Crystal record: Cd2Zn2SeS3 (Fmm2)

Cd2Zn2SeS3 was modelled from CdZnS2 (P-4m2; itself made from CdS by substitution) by replacing 25% of the S by Se in an ordered pattern.

How was it computed?
PBEsol: plane-wave DFT (VASP), gave the structure
HSE06@PBE: hybrid DFT (GPAW), at the PBEsol geometry
PET-OMat-S+D3(BJ): machine-learned potential, relaxed for itself

Computing times, on virtual CPUs of a shared server
Method | k-points | One run
PBEsol (VASP) | 5×5×5 | not given
GLLB-SC (GPAW) | 5×5×5 | 4.3 min on 2 CPUs
HSE06@PBE (GPAW) | 3×3×3 | 6.4 min on 2 CPUs
PET-OMat-S+D3(BJ) | n/a | under 1 s on 1 CPU
One run is the wall time to compute the 8-atom cell from scratch, at fixed geometry with those k-points, plus any analysis of its bands, orbitals and charges, which differs between methods.

The formation energy's elemental references include the S8 molecule.

Where are the atoms?
The crystal is orthorhombic (Fmm2). Its primitive cell in extended XYZ format, in Å:
8
Lattice="-3.9664 3.9933 0 -3.9664 -3.9933 0 3.9664 0 5.7223" pbc="T T T"
Se 0 1.997 4.435
S 0 -1.997 4.444
S -5.95 0 1.289
S -1.983 0 1.289
Zn -3.966 -3.925 0.033
Zn -3.966 -0.069 0.033
Cd -1.925 -1.997 2.821
Cd -2.042 1.997 2.821

What does the calculation predict?
Property | PBEsol | HSE06@PBE | PET-OMat-S+D3(BJ)
Band gap (eV) | 1.15 | 2.23 | n/a
Formation energy (eV/atom) | −0.672 | n/a | −0.716
Volume per atom (Å³) | 22.66 | n/a | 22.97
Bulk modulus (GPa) | 66 | n/a | 64
Harmonic-mean electron mass (m_e) | 0.119 | n/a | n/a

In PBEsol the gap is direct in this ordered cell; the valence edge is mainly S p and Se p; the conduction edge is mainly S s, Zn s and Cd s.

What is known of its stability?
At 0 K, PBEsol finds no imaginary vibration at the zone centre. Its PBEsol energy of mixing from CdZnS2 and CdZnSe2 in the P-4m2 structure is +4 meV/atom.